Computed properties of Zr4Co4AlIn (C2/m)

Zr4Co4AlIn was derived from Zr2Co2Al (Immm) by replacing 50% of the Al by Ga in an ordered pattern, then replacing Ga by In.

How was it computed?
The geometry is from r2SCAN (VASP, 450 eV cutoff) under symmetry constraints. Values from PBEsol (VASP) and the machine-learned potential MACE-MPA-0 follow a separate relaxation.

Computing times, on virtual CPUs of a shared Intel Xeon server
Method | k-points | One run
r2SCAN (VASP) | 8×8×8 | 4.3 min on 16 CPUs
PBEsol (VASP) | 8×8×8 | 2.2 min on 8 CPUs
MACE-MPA-0 | n/a | under 1 s on 1 CPU
One run is the wall time to compute the 10-atom cell from scratch, at fixed geometry with those k-points, plus any analysis of its bands, orbitals and charges, which differs between methods.

The properties listed below are for a state with no moment on Co. The density of states is a broadened average over interpolated bands, and can be 20% or more from the value at the Fermi level itself.

Where are the atoms?
Monoclinic, C2/m (No. 12), with a = 8.509 Å, b = 5.281 Å, c = 8.374 Å, β = 119.2°
In 2c (0, 0, 1/2)
Al 2a (0, 0, 0)
Co 8j (0.004, 0.276, 0.242)
Zr 4i (0.293, 0, 0.386), 4i (0.704, 0, 0.093)

What is known of its stability?
At 0 K, MACE-MPA-0 finds no imaginary vibration in a supercell of 80 atoms.

What does the calculation predict?
Method | Formation energy (eV/atom) | Volume per atom (Å³) | Bulk modulus (GPa) | Density of states at E_F (states/eV per atom)
r2SCAN | −0.324 | 16.42 | n/a | 0.82
PBEsol | −0.415 | 16.07 | n/a | 0.95
MACE-MPA-0 | −0.381 | 16.65 | 132 | n/a

It has no band gap in r2SCAN, and the states at the Fermi level are mainly Co d and Zr d.